Relaxed structures: Ti4InAlC2

Biaxial strain was applied to Ti4InAlC2 in the (0001) plane. Positive strain is tensile. The atoms and the rest of the lattice relaxed, so that the only stress is the imposed one.

Ti4InAlC2 (P-6m2), -3% biaxial strain in the (0001) plane, relaxed in PBEsol (VASP):
{"group": "P-6m2", "cell": {"a": 2.982, "c": 14.029}, "sites": [["Al", "1b", 0, 0, 0.5], ["C", "2i", "2/3", "1/3", 0.2548], ["In", "1c", "1/3", "2/3", 0], ["Ti", "2g", 0, 0, 0.1741], ["Ti", "2h", "1/3", "2/3", 0.3374]]}

Ti4InAlC2 (P-6m2), -1.5% biaxial strain in the (0001) plane, relaxed in PBEsol (VASP):
{"group": "P-6m2", "cell": {"a": 3.029, "c": 13.928}, "sites": [["Al", "1b", 0, 0, 0.5], ["C", "2i", "2/3", "1/3", 0.2547], ["In", "1c", "1/3", "2/3", 0], ["Ti", "2g", 0, 0, 0.1743], ["Ti", "2h", "1/3", "2/3", 0.337]]}

Ti4InAlC2 (P-6m2), +1.5% biaxial strain in the (0001) plane, relaxed in PBEsol (VASP):
{"group": "P-6m2", "cell": {"a": 3.121, "c": 13.738}, "sites": [["Al", "1b", 0, 0, 0.5], ["C", "2i", "2/3", "1/3", 0.2545], ["In", "1c", "1/3", "2/3", 0], ["Ti", "2g", 0, 0, 0.1748], ["Ti", "2h", "1/3", "2/3", 0.3363]]}

Ti4InAlC2 (P-6m2), +3% biaxial strain in the (0001) plane, relaxed in PBEsol (VASP):
{"group": "P-6m2", "cell": {"a": 3.167, "c": 13.648}, "sites": [["Al", "1b", 0, 0, 0.5], ["C", "2i", "2/3", "1/3", 0.2545], ["In", "1c", "1/3", "2/3", 0], ["Ti", "2g", 0, 0, 0.1751], ["Ti", "2h", "1/3", "2/3", 0.3359]]}

Ti4InAlC2 (P-6m2), +3% biaxial strain in the (0001) plane, other dimensions held, relaxed in PBEsol (VASP):
{"group": "P-6m2", "cell": {"a": 3.167, "c": 13.83}, "sites": [["Al", "1b", 0, 0, 0.5], ["C", "2i", "2/3", "1/3", 0.2545], ["In", "1c", "1/3", "2/3", 0], ["Ti", "2g", 0, 0, 0.1758], ["Ti", "2h", "1/3", "2/3", 0.3353]]}
